Zr4AuIn3 (P4/mmm)

The starting structure is a calculated one from the Alexandria database (agm005992775).

How was it computed?
The geometry is from r2SCAN (our DFT code, 500 eV cutoff) under symmetry constraints. Single-point runs followed with the hybrid HSE06 (our DFT code). Values from PBEsol (our DFT code) and the machine-learned potential PET-OMAD-S follow a separate relaxation.

Computing times, on virtual CPUs of a shared AMD EPYC server
Method | k-points | One run
r2SCAN (our DFT code) | 11×11×2 | 55 s on 1 CPU
r2SCAN (VASP) | 11×11×2 | not given
PBEsol (our DFT code) | 11×11×2 | 31 s on 1 CPU
r2SCAN+D3(BJ) (our DFT code) | 11×11×2 | 90 s on 1 CPU
HSE06 (our DFT code) | 10×10×2 | 51 s on 6 CPUs
PET-OMAD-S | n/a | under 1 s on 1 CPU
One run is the wall time to compute the 8-atom cell from scratch, at fixed geometry with those k-points, plus any analysis of its bands, orbitals and charges, which differs between methods.

HSE06 tends to make a metal's bands too wide and its moments too large, so a GGA is often nearer to measurement. The density of states is a broadened average over interpolated bands, and can be 20% or more from the value at the Fermi level itself.

What does the calculation predict?
Property | r2SCAN | HSE06 | PBEsol | PET-OMAD-S
Formation energy (eV/atom) | −0.472 | n/a | −0.443 | −0.434
Volume per atom (Å³) | 21.28 | n/a | 20.63 | 20.61
Bulk modulus (GPa) | n/a | n/a | 112 | 102
Density of states at E_F (states/eV per atom) | 0.64 | 0.50 | 0.69 | n/a
Shear modulus (GPa) | n/a | n/a | 54 | 46
Debye temperature from elasticity (K) | n/a | n/a | 295 | 272
Highest phonon at Γ (cm⁻¹) | n/a | n/a | 194 | 193

It has no band gap in r2SCAN, and the states at the Fermi level are mainly Zr d. It has none in HSE06 either.

What is known of its stability?
At 0 K, PBEsol finds no imaginary vibration at the zone centre.

Where are the atoms?
The crystal is tetragonal, P4/mmm (No. 123), with a = 3.134 Å, c = 17.330 Å. Its sites are Zr 2g (0, 0, 0.1148), 2g (0, 0, 0.3713); In 1d (1/2, 1/2, 1/2), 2h (1/2, 1/2, 0.2429); Au 1c (1/2, 1/2, 0).